Relaxed structures: CoCuAl

In CoCuAl, one Cu atom in 16 was replaced by Li, Ni or Cd. All runs used one cell of 48 atoms, in which the atoms and the lattice relaxed.

Li substituting for Cu in CoCuAl (F-43m), 1 in 16, spin-polarized, relaxed in PBEsol:
{"group": "I-43m", "cell": {"a": 10.921}, "sites": [["Al", "8c", 0.1248, 0.1248, 0.1248], ["Al", "24g", 0.1235, 0.374, 0.374], ["Co", "8c", 0.1217, 0.1217, 0.8783], ["Co", "24g", 0.1247, 0.1247, 0.3744], ["Cu", "6b", 0, 0, 0.5], ["Cu", "24g", 0.0016, 0.2491, 0.7509], ["Li", "2a", 0, 0, 0]]}

Li substituting for Cu in CoCuAl (F-43m), 1 in 16, spin-polarized, relaxed in r2SCAN (second run):
{"group": "I-43m", "cell": {"a": 11.188}, "sites": [["Al", "8c", 0.1336, 0.1336, 0.1336], ["Al", "24g", 0.1134, 0.3685, 0.3685], ["Co", "8c", 0.1232, 0.1232, 0.8768], ["Co", "24g", 0.1232, 0.1232, 0.3681], ["Cu", "6b", 0, 0, 0.5], ["Cu", "24g", 0.011, 0.2462, 0.7538], ["Li", "2a", 0, 0, 0]]}

Ni substituting for Cu in CoCuAl (F-43m), 1 in 16, spin-polarized, relaxed in r2SCAN:
{"group": "I-43m", "cell": {"a": 11.159}, "sites": [["Al", "8c", 0.1273, 0.1273, 0.1273], ["Al", "24g", 0.1124, 0.3678, 0.3678], ["Co", "8c", 0.1203, 0.1203, 0.8797], ["Co", "24g", 0.1235, 0.1235, 0.3663], ["Cu", "6b", 0, 0, 0.5], ["Cu", "24g", 0.0119, 0.2454, 0.7546], ["Ni", "2a", 0, 0, 0]]}

Ni substituting for Cu in CoCuAl (F-43m), 1 in 16, spin-polarized, relaxed in PBEsol:
{"group": "I-43m", "cell": {"a": 10.926}, "sites": [["Al", "8c", 0.1246, 0.1246, 0.1246], ["Al", "24g", 0.1233, 0.3745, 0.3745], ["Co", "8c", 0.1227, 0.1227, 0.8773], ["Co", "24g", 0.1251, 0.1251, 0.3747], ["Cu", "6b", 0, 0, 0.5], ["Cu", "24g", 0.0012, 0.2493, 0.7507], ["Ni", "2a", 0, 0, 0]]}

Cd substituting for Cu in CoCuAl (F-43m), 1 in 16, spin-polarized, relaxed in r2SCAN:
{"group": "I-43m", "cell": {"a": 11.252}, "sites": [["Al", "8c", 0.1402, 0.1402, 0.1402], ["Al", "24g", 0.117, 0.3708, 0.3708], ["Cd", "2a", 0, 0, 0], ["Co", "8c", 0.1332, 0.1332, 0.8668], ["Co", "24g", 0.1235, 0.1235, 0.3701], ["Cu", "6b", 0, 0, 0.5], ["Cu", "24g", 0.008, 0.2492, 0.7508]]}

Cd substituting for Cu in CoCuAl (F-43m), 1 in 16, spin-polarized, relaxed in PBEsol:
{"group": "I-43m", "cell": {"a": 10.998}, "sites": [["Al", "8c", 0.1381, 0.1381, 0.1381], ["Al", "24g", 0.124, 0.124, 0.6252], ["Cd", "2a", 0, 0, 0], ["Co", "8c", 0.1335, 0.1335, 0.8665], ["Co", "24g", 0.1237, 0.1237, 0.3746], ["Cu", "6b", 0, 0, 0.5], ["Cu", "24g", 0.0011, 0.2528, 0.7472]]}
